Relaxed structures: Ta3Nb4VN8

Biaxial strain was applied to Ta3Nb4VN8 in the (001) plane. Positive strain is tensile. Indices refer to the conventional cell of the ordered crystal (Cm). The atoms and the rest of the lattice relaxed, so that the only stress is the imposed one.

Ta3Nb4VN8 (Cm), -2.4% biaxial strain in the (001) plane, relaxed in r2SCAN:
{"group": "Cm", "cell": {"a": 15.84, "b": 2.858, "c": 7.682, "beta": 110.51}, "sites": [["N", "2a", 0.0406, 0, 0.4503], ["N", "2a", 0.042, 0.5, 0.9613], ["N", "2a", 0.1635, 0.5, 0.3289], ["N", "2a", 0.1654, 0, 0.8342], ["N", "2a", 0.2908, 0, 0.2085], ["N", "2a", 0.293, 0.5, 0.7101], ["N", "2a", 0.4173, 0, 0.584], ["N", "2a", 0.421, 0.5, 0.0888], ["Nb", "2a", 0.1447, 0.5, 0.5999], ["Nb", "2a", 0.2705, 0.5, 0.98], ["Nb", "2a", 0.2708, 0, 0.4791], ["Nb", "2a", 0.3976, 0.5, 0.3513], ["Ta", "2a", 0.0209, 0, 0.7281], ["Ta", "2a", 0.1441, 0, 0.1061], ["Ta", "2a", 0.3976, 0, 0.8592], ["V", "2a", 0.0202, 0.5, 0.2303]]}

Ta3Nb4VN8 (Cm), -2.4% biaxial strain in the (001) plane, relaxed in PBEsol:
{"group": "Cm", "cell": {"a": 15.751, "b": 2.841, "c": 7.64, "beta": 110.48}, "sites": [["N", "2a", 0.0787, 0, 0.9109], ["N", "2a", 0.083, 0.5, 0.4165], ["N", "2a", 0.2073, 0, 0.2902], ["N", "2a", 0.2091, 0.5, 0.7914], ["N", "2a", 0.3344, 0.5, 0.1658], ["N", "2a", 0.3367, 0, 0.6705], ["N", "2a", 0.4582, 0, 0.0383], ["N", "2a", 0.4592, 0.5, 0.5504], ["Nb", "2a", 0.1024, 0, 0.6485], ["Nb", "2a", 0.2293, 0, 0.0198], ["Nb", "2a", 0.2294, 0.5, 0.521], ["Nb", "2a", 0.3553, 0, 0.4], ["Ta", "2a", 0.1026, 0.5, 0.141], ["Ta", "2a", 0.3558, 0.5, 0.8939], ["Ta", "2a", 0.4791, 0.5, 0.2719], ["V", "2a", 0.4796, 0, 0.7698]]}

Ta3Nb4VN8 (Cm), -1.2% biaxial strain in the (001) plane, relaxed in r2SCAN:
{"group": "Cm", "cell": {"a": 16.035, "b": 2.893, "c": 7.653, "beta": 110.77}, "sites": [["N", "2a", 0.0792, 0, 0.912], ["N", "2a", 0.0826, 0.5, 0.4158], ["N", "2a", 0.2069, 0, 0.2898], ["N", "2a", 0.2092, 0.5, 0.7916], ["N", "2a", 0.3349, 0.5, 0.166], ["N", "2a", 0.3362, 0, 0.6709], ["N", "2a", 0.458, 0, 0.0384], ["N", "2a", 0.4595, 0.5, 0.5492], ["Nb", "2a", 0.1024, 0, 0.6487], ["Nb", "2a", 0.2291, 0.5, 0.5207], ["Nb", "2a", 0.2296, 0, 0.0203], ["Nb", "2a", 0.3555, 0, 0.4003], ["Ta", "2a", 0.1023, 0.5, 0.1407], ["Ta", "2a", 0.3558, 0.5, 0.8941], ["Ta", "2a", 0.4791, 0.5, 0.2719], ["V", "2a", 0.4798, 0, 0.7697]]}

Ta3Nb4VN8 (Cm), -1.2% biaxial strain in the (001) plane, relaxed in PBEsol:
{"group": "Cm", "cell": {"a": 15.945, "b": 2.876, "c": 7.611, "beta": 110.76}, "sites": [["N", "2a", 0.0407, 0, 0.4502], ["N", "2a", 0.0419, 0.5, 0.962], ["N", "2a", 0.1637, 0.5, 0.3296], ["N", "2a", 0.1654, 0, 0.834], ["N", "2a", 0.2909, 0, 0.2085], ["N", "2a", 0.2928, 0.5, 0.7099], ["N", "2a", 0.4171, 0, 0.5837], ["N", "2a", 0.421, 0.5, 0.0884], ["Nb", "2a", 0.1446, 0.5, 0.5999], ["Nb", "2a", 0.2706, 0.5, 0.9799], ["Nb", "2a", 0.2708, 0, 0.4792], ["Nb", "2a", 0.3975, 0.5, 0.3514], ["Ta", "2a", 0.0209, 0, 0.728], ["Ta", "2a", 0.1442, 0, 0.106], ["Ta", "2a", 0.3975, 0, 0.8591], ["V", "2a", 0.0204, 0.5, 0.2302]]}

Ta3Nb4VN8 (Cm), +1.2% biaxial strain in the (001) plane, relaxed in r2SCAN:
{"group": "Cm", "cell": {"a": 16.424, "b": 2.964, "c": 7.599, "beta": 111.22}, "sites": [["N", "2a", 0.0799, 0, 0.9134], ["N", "2a", 0.0823, 0.5, 0.4153], ["N", "2a", 0.2065, 0, 0.2897], ["N", "2a", 0.2093, 0.5, 0.792], ["N", "2a", 0.3353, 0, 0.6706], ["N", "2a", 0.3353, 0.5, 0.1664], ["N", "2a", 0.4579, 0, 0.0379], ["N", "2a", 0.4597, 0.5, 0.5484], ["Nb", "2a", 0.1024, 0, 0.6487], ["Nb", "2a", 0.2288, 0.5, 0.5203], ["Nb", "2a", 0.2299, 0, 0.0207], ["Nb", "2a", 0.3558, 0, 0.4006], ["Ta", "2a", 0.1021, 0.5, 0.1403], ["Ta", "2a", 0.3557, 0.5, 0.8941], ["Ta", "2a", 0.4791, 0.5, 0.2719], ["V", "2a", 0.4799, 0, 0.7696]]}

Ta3Nb4VN8 (Cm), +1.2% biaxial strain in the (001) plane, relaxed in PBEsol:
{"group": "Cm", "cell": {"a": 16.332, "b": 2.946, "c": 7.557, "beta": 111.25}, "sites": [["N", "2a", 0.0405, 0, 0.451], ["N", "2a", 0.0419, 0.5, 0.9625], ["N", "2a", 0.1646, 0.5, 0.3299], ["N", "2a", 0.165, 0, 0.8335], ["N", "2a", 0.2909, 0, 0.2081], ["N", "2a", 0.2932, 0.5, 0.71], ["N", "2a", 0.4174, 0, 0.5841], ["N", "2a", 0.4205, 0.5, 0.087], ["Nb", "2a", 0.1443, 0.5, 0.5996], ["Nb", "2a", 0.2702, 0.5, 0.9794], ["Nb", "2a", 0.271, 0, 0.4796], ["Nb", "2a", 0.3975, 0.5, 0.3514], ["Ta", "2a", 0.0208, 0, 0.728], ["Ta", "2a", 0.1443, 0, 0.1059], ["Ta", "2a", 0.3977, 0, 0.8595], ["V", "2a", 0.0203, 0.5, 0.2303]]}

Ta3Nb4VN8 (Cm), +2.4% biaxial strain in the (001) plane, relaxed in r2SCAN:
{"group": "Cm", "cell": {"a": 16.619, "b": 2.999, "c": 7.572, "beta": 111.4}, "sites": [["N", "2a", 0.0802, 0, 0.9142], ["N", "2a", 0.0822, 0.5, 0.4152], ["N", "2a", 0.2063, 0, 0.2897], ["N", "2a", 0.2093, 0.5, 0.7922], ["N", "2a", 0.3347, 0, 0.6704], ["N", "2a", 0.3356, 0.5, 0.1666], ["N", "2a", 0.4579, 0, 0.0377], ["N", "2a", 0.4598, 0.5, 0.5482], ["Nb", "2a", 0.1025, 0, 0.6486], ["Nb", "2a", 0.2287, 0.5, 0.52], ["Nb", "2a", 0.23, 0, 0.0209], ["Nb", "2a", 0.356, 0, 0.4008], ["Ta", "2a", 0.102, 0.5, 0.1401], ["Ta", "2a", 0.3556, 0.5, 0.8941], ["Ta", "2a", 0.4792, 0.5, 0.2719], ["V", "2a", 0.48, 0, 0.7695]]}

Ta3Nb4VN8 (Cm), +2.4% biaxial strain in the (001) plane, relaxed in PBEsol:
{"group": "Cm", "cell": {"a": 16.526, "b": 2.981, "c": 7.53, "beta": 111.46}, "sites": [["N", "2a", 0.0404, 0, 0.4513], ["N", "2a", 0.0419, 0.5, 0.9627], ["N", "2a", 0.1647, 0, 0.8333], ["N", "2a", 0.1651, 0.5, 0.3301], ["N", "2a", 0.2908, 0, 0.2079], ["N", "2a", 0.2934, 0.5, 0.7101], ["N", "2a", 0.4175, 0, 0.5843], ["N", "2a", 0.4202, 0.5, 0.0863], ["Nb", "2a", 0.1441, 0.5, 0.5994], ["Nb", "2a", 0.2701, 0.5, 0.9792], ["Nb", "2a", 0.2711, 0, 0.4799], ["Nb", "2a", 0.3974, 0.5, 0.3514], ["Ta", "2a", 0.0208, 0, 0.7281], ["Ta", "2a", 0.1444, 0, 0.106], ["Ta", "2a", 0.3979, 0, 0.8597], ["V", "2a", 0.0202, 0.5, 0.2304]]}

Ta3Nb4VN8 (Cm), +2.4% biaxial strain in the (001) plane, other dimensions held, relaxed in r2SCAN:
{"group": "Cm", "cell": {"a": 16.619, "b": 2.999, "c": 7.648, "beta": 111.51}, "sites": [["N", "2a", 0.0803, 0, 0.914], ["N", "2a", 0.0822, 0.5, 0.4151], ["N", "2a", 0.2064, 0, 0.2896], ["N", "2a", 0.2093, 0.5, 0.7921], ["N", "2a", 0.3349, 0, 0.6707], ["N", "2a", 0.3355, 0.5, 0.1664], ["N", "2a", 0.4578, 0, 0.0381], ["N", "2a", 0.4598, 0.5, 0.5477], ["Nb", "2a", 0.1025, 0, 0.6487], ["Nb", "2a", 0.2287, 0.5, 0.5202], ["Nb", "2a", 0.23, 0, 0.0209], ["Nb", "2a", 0.356, 0, 0.4008], ["Ta", "2a", 0.102, 0.5, 0.1402], ["Ta", "2a", 0.3556, 0.5, 0.8942], ["Ta", "2a", 0.4791, 0.5, 0.2719], ["V", "2a", 0.48, 0, 0.7695]]}

Ta3Nb4VN8 (Cm), +2.4% biaxial strain in the (001) plane, other dimensions held, relaxed in PBEsol:
{"group": "Cm", "cell": {"a": 16.526, "b": 2.981, "c": 7.607, "beta": 111.48}, "sites": [["N", "2a", 0.0404, 0, 0.4517], ["N", "2a", 0.042, 0.5, 0.9623], ["N", "2a", 0.1648, 0, 0.8335], ["N", "2a", 0.1649, 0.5, 0.3299], ["N", "2a", 0.2908, 0, 0.208], ["N", "2a", 0.2933, 0.5, 0.7102], ["N", "2a", 0.4175, 0, 0.5844], ["N", "2a", 0.4201, 0.5, 0.0865], ["Nb", "2a", 0.1442, 0.5, 0.5994], ["Nb", "2a", 0.2701, 0.5, 0.9793], ["Nb", "2a", 0.2711, 0, 0.4797], ["Nb", "2a", 0.3974, 0.5, 0.3514], ["Ta", "2a", 0.0208, 0, 0.728], ["Ta", "2a", 0.1444, 0, 0.1059], ["Ta", "2a", 0.3978, 0, 0.8596], ["V", "2a", 0.0202, 0.5, 0.2304]]}
